Relaxed structures: Ru2PS

In Ru2PS, every P atom was replaced by N, As or Sb. Each began in the structure of Ru2PS, and the atoms and the lattice relaxed within its symmetry.

Ru2AsS (Pmm2), held on the lattice of Ru2PS, relaxed in LDA:
{"group": "Pmm2", "cell": {"a": 2.878, "b": 3.11, "c": 6.213}, "sites": [["As", "1c", 0.5, 0, 0.9914], ["Ru", "1a", 0, 0, 0.6277], ["Ru", "1b", 0, 0.5, 0.2161], ["S", "1d", 0.5, 0.5, 0.4982]]}
